Relaxed structures from a DFT study of interstitial Cu in ZnTe (F-43m)

They can include metastable forms and reference structures, such as a clean host or a free molecule. Learned potentials proposed many of the starting structures, and made any amorphous part.

A periodic cell (CuTe27Zn27, charge +1), relaxed in r2SCAN+rVV10:
55
Lattice="9.1221 0 -9.1221 0 9.1221 -9.1221 9.1221 9.1221 0" pbc="T T T"
Te 16.748 16.687 -16.751
Te 10.666 10.609 -16.748
Te 13.68 13.672 -16.729
Zn 12.163 9.113 -15.191
Zn 15.201 12.165 -15.198
Te 10.646 7.59 -13.68
Te 7.604 10.635 -13.672
Te 13.682 10.632 -13.681
Te 10.568 13.67 -13.698
Te 16.726 13.676 -13.681
Te 13.691 16.789 -13.692
Cu 12.904 14.457 -12.898
Zn 9.137 9.115 -12.171
Zn 6.148 6.107 -12.145
Zn 12.149 12.101 -12.139
Te 16.747 10.608 -10.667
Te 10.653 16.71 -10.651
Te 10.646 4.556 -10.648
Te 7.61 7.617 -10.624
Te 13.68 7.589 -10.647
Te 4.572 10.648 -10.641
Te 10.627 10.632 -10.627
Te 7.596 13.673 -10.64
Te 13.699 13.673 -10.562
Zn 6.175 2.955 -9.082
Zn 3.018 6.116 -9.074
Zn 9.136 6.076 -9.135
Zn 6.076 9.14 -9.109
Zn 12.174 9.113 -9.135
Zn 9.115 12.178 -9.109
Zn 9.136 18.23 -9.135
Te 7.602 4.576 -7.601
Te 4.572 7.606 -7.59
Te 10.624 7.616 -7.611
Te 7.598 10.646 -7.596
Te 13.672 10.634 -7.605
Te 10.641 13.674 -7.591
Zn 6.177 0.039 -6.174
Zn 9.086 2.957 -6.171
Zn 3.046 3.055 -6.072
Zn 0.011 6.079 -6.069
Zn 6.071 6.087 -6.064
Zn 12.15 6.105 -6.149
Zn 9.114 9.138 -6.072
Te 4.561 4.558 -4.559
Te 7.595 7.604 -4.567
Te 10.641 10.649 -4.57
Zn 3.015 0.047 -3.013
Zn 0.012 3.049 -3.042
Zn 6.076 3.057 -3.041
Zn 3.042 6.081 -3.041
Zn 9.085 6.112 -3.015
Zn 6.072 9.111 -3.04
Zn 3.041 3.047 -0.013
Zn 6.072 6.077 -0.011

A periodic cell (CuTe27Zn27, charge -1), relaxed in r2SCAN+rVV10:
55
Lattice="9.1221 0 -9.1221 0 9.1221 -9.1221 9.1221 9.1221 0" pbc="T T T"
Te 13.765 13.688 -16.791
Te 10.648 10.728 -16.675
Te 16.743 16.783 -16.685
Zn 9.15 6.116 -15.174
Zn 12.125 9.124 -15.209
Zn 12.437 15.167 -14.883
Cu 13.306 13.008 -14.181
Te 13.685 10.549 -13.671
Te 16.776 13.69 -13.722
Te 10.628 7.641 -13.645
Te 7.649 10.691 -13.625
Te 10.539 13.735 -13.574
Te 13.734 17.037 -13.6
Zn 14.404 14.599 -12.875
Zn 9.143 3.134 -12.144
Zn 12.165 6.126 -12.137
Zn 15.266 9.167 -12.064
Zn 6.079 12.188 -12.133
Zn 12.126 12.206 -12.063
Zn 9.03 9.059 -12.047
Te 7.451 7.429 -10.789
Te 10.637 4.636 -10.597
Te 13.685 7.65 -10.608
Te 10.622 10.588 -10.61
Te 4.586 10.674 -10.575
Te 16.737 10.741 -10.593
Te 7.6 13.694 -10.594
Te 10.621 16.783 -10.591
Te 13.591 13.714 -10.512
Zn 6.16 9.034 -9.213
Zn 9.129 0.089 -9.073
Zn 6.074 3.145 -9.067
Zn 12.172 3.104 -9.12
Zn 15.257 6.162 -9.126
Zn 9.104 6.287 -9.128
Zn 9.149 12.154 -9.103
Zn 2.998 6.137 -9.036
Zn 12.131 9.116 -9.027
Te 7.663 10.534 -7.651
Te 7.623 4.653 -7.586
Te 4.566 7.648 -7.591
Te 13.682 10.697 -7.594
Te 10.627 13.699 -7.565
Te 10.763 7.498 -7.474
Zn 6.255 12.124 -6.161
Zn 6.137 0.152 -6.081
Zn 6.076 6.132 -6.055
Zn 9.215 9.09 -6.08
Zn 3.05 3.08 -6.046
Zn 9.096 3.136 -6.035
Te 4.568 4.595 -4.528
Te 7.597 7.66 -4.532
Te 10.622 10.695 -4.537
Zn 2.996 0.136 -2.958
Zn 9.048 6.157 -2.954

A periodic cell (CuTe27Zn27, charge -3), relaxed in r2SCAN+rVV10:
55
Lattice="9.1221 0 -9.1221 0 9.1221 -9.1221 9.1221 9.1221 0" pbc="T T T"
Zn 9.299 9.32 -18.042
Te 13.881 13.775 -16.879
Te 16.776 16.843 -16.679
Te 10.815 10.886 -16.525
Zn 9.109 6.115 -15.174
Zn 6.068 9.15 -15.126
Zn 12.303 15.061 -15.027
Cu 12.855 12.765 -14.545
Te 16.782 13.659 -13.718
Te 10.61 7.65 -13.64
Te 13.769 10.503 -13.611
Te 7.605 10.675 -13.62
Te 13.735 16.789 -13.591
Te 10.453 13.796 -13.458
Zn 14.182 14.14 -13.124
Zn 12.175 12.21 -12.174
Zn 9.155 3.131 -12.139
Zn 12.164 6.178 -12.122
Zn 9.024 9.084 -12.021
Zn 15.343 9.19 -11.996
Te 7.46 7.44 -10.773
Te 10.659 4.657 -10.594
Te 13.69 7.71 -10.598
Te 10.628 10.627 -10.617
Te 4.576 10.659 -10.619
Te 7.604 13.723 -10.592
Te 10.641 16.828 -10.563
Te 16.821 10.768 -10.509
Te 13.629 13.663 -10.523
Zn 6.177 9.066 -9.216
Zn 12.253 3.159 -9.131
Zn 3.023 6.113 -9.1
Zn 9.092 6.283 -9.125
Zn 9.15 12.182 -9.099
Zn 6.08 3.126 -9.036
Zn 12.118 9.163 -9.023
Te 7.629 4.661 -7.551
Te 4.577 7.642 -7.616
Te 7.64 10.591 -7.638
Te 10.645 13.731 -7.56
Te 10.733 7.538 -7.489
Te 13.697 10.675 -7.534
Zn 6.092 6.177 -6.053
Zn 9.199 9.146 -6.089
Zn 6.121 12.151 -6.114
Zn 3.056 3.107 -6.041
Zn 9.095 3.165 -5.958
Zn 3.068 9.103 -6.036
Te 4.576 4.637 -4.514
Te 7.611 7.709 -4.526
Te 10.668 10.686 -4.523
Zn 3.052 0.022 -3.032
Zn 6.08 3.08 -3.001
Zn 9 6.226 -2.901
Zn 6.199 6.246 -0.063

A periodic cell (CuTe27Zn27, charge -3, atomic moments summing to 1 μB), relaxed in r2SCAN+rVV10:
55
Lattice="9.1221 0 -9.1221 0 9.1221 -9.1221 9.1221 9.1221 0" pbc="T T T"
Zn 9.252 9.296 -18.114
Te 13.834 13.749 -16.872
Te 16.789 16.826 -16.704
Te 10.771 10.808 -16.594
Zn 12.352 15.125 -15.018
Cu 12.92 12.838 -14.456
Te 10.638 7.629 -13.656
Te 16.831 13.7 -13.721
Te 13.73 10.512 -13.641
Te 7.636 10.651 -13.638
Te 13.761 16.857 -13.606
Te 10.496 13.754 -13.534
Zn 14.255 14.229 -13.107
Zn 9.174 3.108 -12.162
Zn 12.184 6.143 -12.138
Zn 6.096 12.18 -12.146
Zn 12.165 12.179 -12.105
Zn 9.046 9.049 -12.042
Zn 15.322 9.15 -12.045
Te 7.477 7.424 -10.773
Te 10.668 4.628 -10.615
Te 13.709 7.663 -10.613
Te 4.607 10.649 -10.606
Te 10.628 10.592 -10.608
Te 16.794 10.746 -10.575
Te 7.617 13.712 -10.622
Te 10.659 16.825 -10.58
Te 13.639 13.692 -10.535
Zn 6.206 9.046 -9.199
Zn 6.083 3.105 -9.073
Zn 3.032 6.116 -9.09
Zn 9.106 6.243 -9.138
Zn 9.135 12.153 -9.109
Zn 12.139 9.105 -9.048
Te 7.628 4.627 -7.577
Te 4.588 7.626 -7.61
Te 7.64 10.589 -7.617
Te 13.697 10.665 -7.583
Te 10.652 13.707 -7.591
Te 10.737 7.517 -7.507
Zn 6.101 0.062 -6.055
Zn 3.06 3.076 -6.064
Zn 0.037 6.118 -6.084
Zn 6.105 6.143 -6.061
Zn 3.065 9.091 -6.059
Zn 9.197 9.103 -6.103
Zn 6.151 12.18 -6.079
Zn 9.1 3.127 -6.003
Te 4.586 4.605 -4.537
Te 7.631 7.662 -4.535
Te 10.662 10.666 -4.548
Zn 3.067 0.062 -3.022
Zn 9.069 6.195 -2.913
Zn 3.117 3.124 -0.021
Zn 6.211 6.2 -0.046

A periodic cell (CuTe27Zn27, charge -2, atomic moments summing to 0.5 μB), relaxed in r2SCAN+rVV10:
55
Lattice="9.1221 0 -9.1221 0 9.1221 -9.1221 9.1221 9.1221 0" pbc="T T T"
Zn 9.174 9.233 -18.164
Te 13.798 13.739 -16.829
Te 16.756 16.797 -16.695
Te 10.692 10.764 -16.643
Zn 9.153 6.124 -15.189
Zn 12.149 9.116 -15.195
Zn 12.39 15.171 -14.951
Cu 13.055 12.937 -14.316
Te 13.699 10.552 -13.658
Te 16.808 13.691 -13.72
Te 10.624 7.649 -13.641
Te 7.635 10.673 -13.626
Te 13.774 16.928 -13.558
Te 10.522 13.747 -13.539
Zn 14.333 14.382 -12.995
Zn 9.164 3.137 -12.14
Zn 12.171 6.152 -12.13
Zn 15.287 9.193 -12.056
Zn 6.079 12.178 -12.131
Zn 12.127 12.183 -12.073
Zn 9.024 9.061 -12.034
Te 7.453 7.431 -10.772
Te 10.653 4.652 -10.589
Te 13.689 7.691 -10.609
Te 10.609 10.592 -10.595
Te 4.582 10.663 -10.584
Te 16.772 10.758 -10.57
Te 7.604 13.697 -10.601
Te 10.626 16.788 -10.589
Te 13.617 13.684 -10.523
Zn 6.18 9.056 -9.202
Zn 6.08 3.129 -9.05
Zn 12.204 3.123 -9.119
Zn 3.016 6.123 -9.074
Zn 9.102 6.283 -9.117
Zn 9.14 12.167 -9.088
Zn 12.133 9.137 -9.018
Te 7.63 4.649 -7.567
Te 4.572 7.647 -7.604
Te 7.636 10.583 -7.623
Te 13.696 10.687 -7.559
Te 10.649 13.709 -7.567
Te 10.749 7.527 -7.47
Zn 6.112 0.085 -6.051
Zn 6.084 6.151 -6.057
Zn 9.2 9.133 -6.082
Zn 6.173 12.18 -6.117
Zn 3.057 3.09 -6.037
Zn 9.101 3.133 -6.004
Te 4.579 4.612 -4.518
Te 7.602 7.689 -4.533
Te 10.652 10.69 -4.522
Zn 3.025 0.078 -2.983
Zn 9.02 6.17 -2.954
Zn 6.153 6.187 -0.054

A periodic cell (CuTe27Zn27, atomic moments summing to 0.5 μB), relaxed in r2SCAN+rVV10:
55
Lattice="9.1221 0 -9.1221 0 9.1221 -9.1221 9.1221 9.1221 0" pbc="T T T"
Te 13.684 13.706 -16.787
Te 10.653 10.647 -16.729
Te 16.731 16.728 -16.728
Zn 12.159 9.125 -15.202
Zn 12.194 15.199 -15.218
Zn 15.088 12.294 -15.088
Te 10.64 7.619 -13.672
Te 7.603 10.65 -13.675
Te 10.616 13.674 -13.66
Te 16.794 13.696 -13.689
Te 13.684 16.771 -13.692
Te 13.652 10.624 -13.646
Cu 13.387 13.822 -13.41
Zn 12.162 6.103 -12.156
Zn 9.086 9.105 -12.153
Zn 15.21 9.124 -12.151
Zn 15.198 15.169 -12.211
Zn 12.091 12.079 -12.083
Te 10.639 4.579 -10.636
Te 7.554 7.58 -10.646
Te 13.675 7.62 -10.636
Te 4.57 10.645 -10.641
Te 10.573 10.598 -10.577
Te 16.731 10.65 -10.648
Te 7.61 13.688 -10.644
Te 13.656 13.667 -10.604
Te 10.646 16.737 -10.639
Zn 9.122 0.02 -9.118
Zn 6.098 3.034 -9.108
Zn 3.027 6.107 -9.102
Zn 9.112 6.102 -9.122
Zn 12.157 9.115 -9.087
Zn 6.096 9.152 -9.099
Zn 9.075 12.17 -9.066
Te 7.601 4.572 -7.596
Te 4.563 7.612 -7.598
Te 10.626 7.597 -7.573
Te 13.678 10.649 -7.599
Te 10.649 13.684 -7.601
Te 7.534 10.694 -7.535
Zn 6.102 0.034 -6.097
Zn 9.118 3.034 -6.095
Zn 3.046 3.06 -6.072
Zn 0.038 6.106 -6.096
Zn 6.078 6.1 -6.071
Zn 9.098 9.161 -6.087
Te 4.559 4.574 -4.552
Te 7.603 7.611 -4.558
Te 10.649 10.645 -4.566
Zn 3.038 0.03 -3.033
Zn 0.031 3.045 -3.037
Zn 6.08 3.061 -3.036
Zn 9.113 6.111 -3.022
Zn 3.041 3.047 -0.021
Zn 6.101 6.109 -0.033

A periodic cell (CuTe27Zn27, charge +1), relaxed in r2SCAN+rVV10:
55
Lattice="9.1221 0 -9.1221 0 9.1221 -9.1221 9.1221 9.1221 0" pbc="T T T"
Te 13.661 13.676 -16.751
Te 10.624 10.651 -16.74
Te 16.677 16.683 -16.712
Zn 18.201 15.175 -15.188
Te 13.656 10.603 -13.781
Te 10.596 7.558 -13.671
Te 7.582 10.631 -13.702
Te 10.626 13.689 -13.721
Te 16.685 13.656 -13.676
Te 13.655 16.728 -13.706
Zn 6.089 6.137 -12.197
Zn 9.095 9.133 -12.175
Zn 12.098 12.179 -12.202
Cu 14.519 11.51 -11.527
Te 10.635 4.558 -10.656
Te 7.591 7.607 -10.65
Te 13.669 7.588 -10.661
Te 4.541 10.63 -10.664
Te 10.636 10.633 -10.67
Te 7.583 13.657 -10.664
Te 10.614 16.708 -10.668
Te 16.787 10.622 -10.64
Te 13.644 13.764 -10.648
Zn 9.105 12.149 -9.155
Zn 6.077 3.078 -9.089
Zn 9.124 6.097 -9.149
Zn 6.062 9.137 -9.147
Zn 12.155 9.126 -9.146
Zn 2.909 6.132 -9.018
Zn 0.024 9.022 -9.03
Te 7.605 4.578 -7.612
Te 4.558 7.591 -7.612
Te 10.635 7.605 -7.628
Te 7.593 10.625 -7.629
Te 13.675 10.642 -7.633
Te 10.592 13.639 -7.585
Zn 9.092 3.035 -6.087
Zn 6.061 6.069 -6.08
Zn 12.155 6.091 -6.112
Zn 2.917 9.02 -6.14
Zn 9.113 9.128 -6.109
Zn 15.176 9.135 -6.095
Zn 6.085 12.178 -6.138
Zn 12.163 12.153 -6.092
Te 4.546 4.544 -4.577
Te 7.605 7.585 -4.592
Te 10.632 10.63 -4.587
Zn 6.064 3.03 -3.061
Zn 0.03 3.053 -3.077
Zn 3.04 6.066 -3.056
Zn 6.089 9.048 -3.059
Zn 12.146 9.128 -3.055
Zn 9.096 6.056 -3.048
Zn 3.038 3.041 -0.03
Zn 6.07 6.062 -0.028

A periodic cell (CuTe27Zn27, charge +1), relaxed in r2SCAN+rVV10:
55
Lattice="9.1221 0 -9.1221 0 9.1221 -9.1221 9.1221 9.1221 0" pbc="T T T"
Te 10.623 10.628 -16.733
Te 13.666 13.681 -16.719
Te 16.703 16.718 -16.726
Zn 12.078 9.104 -15.169
Zn 15.224 12.239 -15.176
Zn 18.22 15.215 -15.216
Te 10.62 7.571 -13.663
Te 7.578 10.627 -13.692
Te 10.599 13.692 -13.718
Te 13.663 16.718 -13.689
Te 13.677 10.639 -13.625
Te 16.737 13.689 -13.65
Zn 9.099 9.133 -12.173
Zn 15.171 15.215 -12.168
Zn 12.074 12.243 -12.145
Te 7.606 7.573 -10.653
Te 4.532 10.637 -10.655
Te 10.622 10.635 -10.653
Te 7.545 13.7 -10.675
Te 10.597 16.737 -10.673
Te 10.632 4.547 -10.635
Te 13.653 7.595 -10.64
Te 16.708 10.638 -10.637
Te 13.673 13.673 -10.646
Zn 6.093 9.105 -9.213
Zn 9.133 12.257 -9.214
Zn 12.07 15.178 -9.202
Zn 12.153 3.043 -9.116
Zn 9.116 6.067 -9.109
Zn 15.177 6.097 -9.117
Zn 12.15 9.132 -9.121
Zn 18.216 9.119 -9.12
Zn 15.182 12.149 -9.114
Te 7.586 4.54 -7.612
Te 4.537 7.526 -7.616
Te 10.628 7.599 -7.613
Te 7.641 10.65 -7.605
Te 13.663 10.631 -7.603
Te 10.622 13.678 -7.598
Cu 5.221 9.956 -6.97
Zn 9.095 3.021 -6.087
Zn 6.09 6.043 -6.065
Zn 12.145 6.098 -6.087
Zn 9.134 9.097 -6.059
Zn 15.182 9.119 -6.086
Zn 12.154 12.158 -6.09
Te 4.538 4.546 -4.568
Te 7.578 7.596 -4.576
Te 10.63 10.643 -4.57
Zn 6.059 3.027 -3.059
Zn 9.095 6.084 -3.058
Zn 12.143 9.122 -3.061
Zn 0.002 3.023 -3.025
Zn 3.037 6.064 -3.031
Zn 6.098 9.086 -3.005

A periodic cell (CuTe27Zn27, atomic moments summing to 0.6 μB), relaxed in r2SCAN+rVV10:
55
Lattice="9.1221 0 -9.1221 0 9.1221 -9.1221 9.1221 9.1221 0" pbc="T T T"
Zn 9.183 9.184 -18.229
Zn 12.211 12.217 -18.2
Zn 15.24 15.24 -18.223
Te 10.688 10.684 -16.69
Te 13.726 13.73 -16.682
Te 16.787 16.76 -16.713
Zn 12.217 9.177 -15.175
Zn 9.162 12.216 -15.18
Zn 15.236 12.196 -15.176
Te 10.71 7.667 -13.632
Te 7.668 10.712 -13.622
Te 13.721 10.688 -13.644
Te 10.678 13.718 -13.648
Te 16.773 13.705 -13.645
Te 13.702 16.762 -13.637
Zn 7.743 7.685 -13.539
Zn 9.184 3.072 -12.114
Zn 6.093 6.103 -12.054
Zn 12.21 6.12 -12.134
Zn 3.068 9.182 -12.111
Cu 9.131 9.158 -12.136
Zn 15.238 9.166 -12.132
Zn 6.112 12.218 -12.127
Zn 12.149 12.173 -12.109
Zn 9.155 15.247 -12.134
Te 10.614 10.616 -10.678
Te 10.69 4.6 -10.606
Te 13.718 7.644 -10.608
Te 7.645 7.657 -10.574
Te 4.599 10.687 -10.603
Te 16.759 10.68 -10.613
Te 7.646 13.716 -10.607
Te 13.687 13.684 -10.602
Te 10.679 16.756 -10.616
Zn 6.117 3.081 -9.084
Zn 3.085 6.131 -9.089
Zn 9.157 6.113 -9.088
Zn 6.104 9.172 -9.071
Zn 12.162 9.187 -9.131
Zn 9.18 12.167 -9.129
Te 7.632 4.596 -7.571
Te 4.599 7.635 -7.563
Te 10.677 7.646 -7.581
Te 7.644 10.683 -7.572
Te 13.707 10.663 -7.591
Te 10.699 13.685 -7.606
Zn 3.096 3.078 -6.056
Zn 0.129 6.102 -6.076
Zn 12.181 6.126 -6.054
Zn 6.127 0.096 -6.05
Zn 6.125 6.128 -6.044
Zn 9.161 9.168 -6.049
Te 4.601 4.597 -4.535
Te 7.641 7.643 -4.529
Te 10.687 10.681 -4.535

A periodic cell (CuTe27Zn27, charge -1), relaxed in r2SCAN+rVV10:
55
Lattice="9.1221 0 -9.1221 0 9.1221 -9.1221 9.1221 9.1221 0" pbc="T T T"
Te 13.955 13.613 -16.887
Te 10.615 10.65 -16.663
Te 16.766 16.765 -16.733
Zn 12.164 9.15 -15.218
Zn 15.141 18.167 -15.196
Zn 9.027 12.006 -15.073
Te 13.578 16.573 -13.816
Te 10.654 7.635 -13.696
Te 13.703 10.681 -13.715
Te 16.764 13.691 -13.686
Te 7.482 10.556 -13.605
Te 10.558 13.697 -13.559
Zn 3.208 9.118 -12.181
Zn 15.236 9.187 -12.185
Zn 12.195 12.178 -12.163
Zn 15.201 15.252 -12.223
Zn 9.098 9.085 -12.135
Zn 6 12.108 -12.064
Te 10.722 4.594 -10.77
Te 13.717 7.659 -10.667
Te 10.63 10.665 -10.682
Te 16.779 10.673 -10.654
Te 7.616 13.687 -10.672
Te 13.699 13.713 -10.652
Te 10.686 16.781 -10.652
Te 7.61 7.545 -10.615
Te 4.442 10.714 -10.557
Zn 6.056 9.181 -9.248
Zn 12.2 9.229 -9.165
Zn 15.226 12.17 -9.167
Zn 9.264 6.043 -9.143
Zn 3.05 6.128 -9.117
Zn 0.058 9.162 -9.111
Zn 9.126 12.193 -9.125
Zn 11.452 3.938 -8.323
Te 4.574 7.66 -7.622
Te 10.664 7.753 -7.632
Te 7.624 10.615 -7.646
Te 13.72 10.672 -7.599
Te 10.666 13.695 -7.612
Te 7.487 4.592 -7.525
Cu 9.93 5.019 -6.932
Zn 12.145 5.838 -6.415
Zn 3.066 3.079 -6.071
Zn 0.024 6.102 -6.092
Zn 9.165 9.212 -6.079
Zn 6.177 12.154 -6.096
Zn 6.025 6.177 -6.032
Te 7.635 7.653 -4.566
Te 4.593 4.579 -4.547
Te 10.716 10.635 -4.548
Zn 0.065 3.058 -3.072
Zn 3.093 6.146 -3.095
Zn 9.107 6.153 -2.967
Zn 6.191 6.17 -0.073

A periodic cell (CuTe27Zn27, charge -1), relaxed in r2SCAN+rVV10:
55
Lattice="9.1221 0 -9.1221 0 9.1221 -9.1221 9.1221 9.1221 0" pbc="T T T"
Zn 12.204 12.225 -18.211
Te 16.8 16.762 -16.788
Te 10.683 10.683 -16.702
Te 13.726 13.737 -16.686
Zn 9.176 6.143 -15.166
Zn 12.215 9.163 -15.179
Zn 9.153 12.213 -15.166
Zn 15.233 12.179 -15.179
Zn 6.2 9.121 -15.093
Te 16.76 13.656 -13.655
Zn 7.71 7.682 -13.58
Te 10.717 7.679 -13.642
Te 7.699 10.729 -13.594
Te 13.706 10.686 -13.648
Te 10.683 13.705 -13.647
Te 13.632 16.757 -13.61
Zn 12.198 6.138 -12.154
Zn 9.165 3.066 -12.127
Zn 6.131 6.138 -12.11
Cu 9.16 9.15 -12.128
Zn 15.229 9.169 -12.131
Zn 6.127 12.214 -12.141
Zn 12.167 12.178 -12.083
Zn 9.154 15.231 -12.135
Te 10.631 10.622 -10.659
Te 10.676 4.609 -10.619
Te 7.652 7.675 -10.571
Te 13.702 7.65 -10.608
Te 4.592 10.684 -10.611
Te 16.749 10.689 -10.613
Te 7.644 13.705 -10.604
Te 13.712 13.702 -10.6
Te 10.675 16.748 -10.617
Zn 6.099 3.075 -9.061
Zn 3.083 6.113 -9.086
Zn 9.14 6.133 -9.092
Zn 15.244 6.129 -9.12
Zn 6.11 9.161 -9.078
Zn 12.19 9.224 -9.099
Zn 9.208 12.181 -9.12
Te 7.64 4.595 -7.569
Te 4.601 7.636 -7.568
Te 10.682 7.648 -7.588
Te 7.642 10.685 -7.586
Te 10.691 13.706 -7.577
Te 13.761 10.634 -7.527
Zn 3.107 3.078 -6.069
Zn 9.162 9.171 -6.06
Zn 6.124 6.123 -6.047
Zn 12.171 6.129 -6.043
Te 4.601 4.598 -4.529
Te 7.641 7.644 -4.528
Te 10.68 10.69 -4.539
Zn 3.032 0.056 -2.99
Zn 0.059 0.06 -0.019

A periodic cell (CuTe27Zn27, charge -2, atomic moments summing to 0.5 μB), relaxed in r2SCAN+rVV10:
55
Lattice="9.1221 0 -9.1221 0 9.1221 -9.1221 9.1221 9.1221 0" pbc="T T T"
Te 13.892 13.618 -16.879
Te 10.646 10.612 -16.68
Te 16.752 16.769 -16.735
Zn 9.136 6.125 -15.209
Zn 9.086 12.055 -15.148
Te 13.596 16.604 -13.795
Te 10.66 7.648 -13.685
Te 13.734 10.672 -13.7
Te 16.759 13.704 -13.685
Te 7.527 10.592 -13.639
Te 10.584 13.681 -13.55
Zn 6.085 6.14 -12.209
Zn 3.196 9.133 -12.176
Zn 12.203 12.148 -12.16
Zn 9.105 9.121 -12.133
Zn 6.016 12.102 -12.095
Zn 9.118 15.245 -12.093
Te 10.761 4.571 -10.778
Te 13.736 7.657 -10.67
Te 16.788 10.667 -10.67
Te 7.609 13.681 -10.661
Te 13.708 13.725 -10.65
Te 10.687 16.773 -10.657
Te 7.634 7.557 -10.613
Te 4.468 10.714 -10.565
Te 10.642 10.674 -10.649
Zn 9.258 5.999 -9.166
Zn 6.071 9.18 -9.24
Zn 12.201 9.182 -9.168
Zn 15.208 12.138 -9.188
Zn 3.048 6.122 -9.124
Zn 0.051 9.157 -9.123
Zn 9.118 12.187 -9.116
Zn 11.338 3.973 -8.259
Te 7.485 4.583 -7.551
Te 4.583 7.655 -7.628
Te 10.643 7.737 -7.621
Te 7.612 10.63 -7.623
Te 13.708 10.679 -7.597
Te 10.654 13.71 -7.604
Cu 9.884 5.17 -6.892
Zn 12.141 5.867 -6.34
Zn 3.04 3.066 -6.077
Zn 6.016 6.132 -6.063
Zn 3.069 9.142 -6.087
Zn 15.147 9.077 -6.075
Zn 9.14 9.184 -6.081
Zn 6.147 12.182 -6.1
Te 4.583 4.566 -4.554
Te 7.653 7.594 -4.59
Te 10.696 10.631 -4.546
Zn 0.064 3.068 -3.074
Zn 3.1 6.146 -3.101
Zn 6.144 9.134 -3.086
Zn 6.166 6.146 -0.056

A periodic cell (CuTe64Zn64, charge +1), relaxed in r2SCAN+rVV10:
129
Lattice="-12.1628 0 12.1628 0 12.1628 12.1628 -12.1628 12.1628 0" pbc="T T T"
Zn -5.98 5.988 0.036
Zn -9.144 9.157 0.042
Zn -9.112 6.087 3.046
Zn -12.159 9.121 3.048
Zn -6.081 9.117 3.049
Zn -9.119 12.164 3.05
Te -4.554 4.554 4.554
Te -7.598 7.599 4.564
Te -10.638 10.638 4.56
Te -13.675 13.672 4.551
Zn -5.976 0.042 5.974
Zn -0.035 5.988 5.981
Zn -9.111 3.051 6.08
Zn -12.148 6.083 6.077
Zn -6.075 6.081 6.075
Zn -15.181 9.12 6.084
Zn -9.119 9.123 6.081
Zn -3.047 9.118 6.083
Zn -12.155 12.16 6.078
Zn -6.078 12.155 6.079
Zn -15.194 15.197 6.068
Zn -9.118 15.187 6.085
Te -7.597 4.565 7.598
Te -10.637 7.599 7.599
Te -4.563 7.599 7.599
Te -13.674 10.639 7.601
Te -7.598 10.638 7.598
Te -16.721 13.673 7.603
Te -10.637 13.675 7.601
Te -13.675 16.722 7.6
Zn -9.148 0.043 9.145
Zn -12.159 3.052 9.118
Zn -6.081 3.051 9.112
Zn -15.184 6.086 9.119
Zn -9.119 6.085 9.119
Zn -3.045 6.087 9.113
Zn -12.153 9.122 9.117
Zn -6.081 9.123 9.119
Zn -18.17 9.151 9.137
Zn -0.036 9.153 9.145
Zn -15.184 12.164 9.114
Zn -9.118 12.156 9.118
Zn -3.048 12.162 9.118
Zn -12.158 15.193 9.113
Zn -6.084 15.185 9.118
Zn -9.138 18.179 9.143
Te -10.638 4.56 10.638
Te -13.676 7.602 10.638
Te -7.598 7.599 10.637
Te -10.639 10.639 10.639
Te -4.56 10.638 10.638
Te -19.758 13.686 10.637
Te -13.679 13.683 10.643
Te -7.601 13.675 10.638
Te -16.717 16.719 10.632
Te -13.685 19.761 10.638
Te -16.712 10.662 10.66
Te -10.658 16.716 10.659
Zn -6.078 6.083 12.148
Zn -12.16 0.001 12.159
Zn -9.118 3.051 12.159
Zn -12.156 6.083 12.155
Zn -15.187 9.119 12.158
Zn -9.118 9.122 12.152
Zn -3.047 9.121 12.158
Zn -18.252 12.181 12.175
Zn -12.155 12.162 12.155
Zn -6.077 12.159 12.155
Zn -15.202 15.208 12.161
Zn -9.113 15.192 12.158
Zn -12.174 18.261 12.175
Te -13.674 4.551 13.673
Te -16.72 7.604 13.678
Te -10.638 7.601 13.675
Te -19.754 10.643 13.692
Te -13.68 10.644 13.68
Te -7.601 10.639 13.674
Te -22.788 13.667 13.668
Te -16.72 13.685 13.684
Te -10.642 13.683 13.68
Te -4.551 13.673 13.675
Te -19.757 16.727 13.678
Te -13.682 16.723 13.682
Te -7.6 16.722 13.675
Te -16.725 19.755 13.678
Te -10.636 19.761 13.687
Te -13.665 22.786 13.665
Zn -12.158 3.019 15.178
Zn -15.194 6.071 15.194
Zn -9.118 6.086 15.183
Zn -12.159 9.118 15.185
Zn -6.084 9.12 15.179
Zn -15.203 12.165 15.202
Zn -9.115 12.162 15.183
Zn -18.244 15.207 15.203
Zn -12.161 15.207 15.202
Zn -6.069 15.197 15.194
Zn -15.203 18.247 15.203
Zn -15.178 24.319 15.177
Te -13.677 7.603 16.721
Te -16.718 10.635 16.72
Te -10.661 10.661 16.711
Te -19.757 13.681 16.727
Te -13.684 13.684 16.72
Te -7.604 13.673 16.72
Te -22.778 16.693 16.694
Te -16.724 16.725 16.725
Te -10.632 16.719 16.717
Te -19.761 19.764 16.719
Te -13.679 19.756 16.726
Te -16.694 22.772 16.693
Zn -9.138 9.15 18.169
Zn -15.203 15.207 18.244
Zn -18.24 18.246 18.24
Zn -12.175 12.181 18.251
Te -22.88 19.748 19.742
Te -19.745 22.88 19.741
Te -13.687 10.641 19.757
Te -16.726 13.679 19.757
Te -10.639 13.689 19.756
Te -19.761 16.721 19.762
Te -13.678 16.728 19.757
Te -16.718 19.763 19.762
Cu -20.548 20.548 20.552
Te -13.667 13.666 22.787
Te -16.696 16.693 22.779
Te -22.799 22.802 22.801
Te -19.741 19.749 22.885
Zn -15.179 15.181 24.318
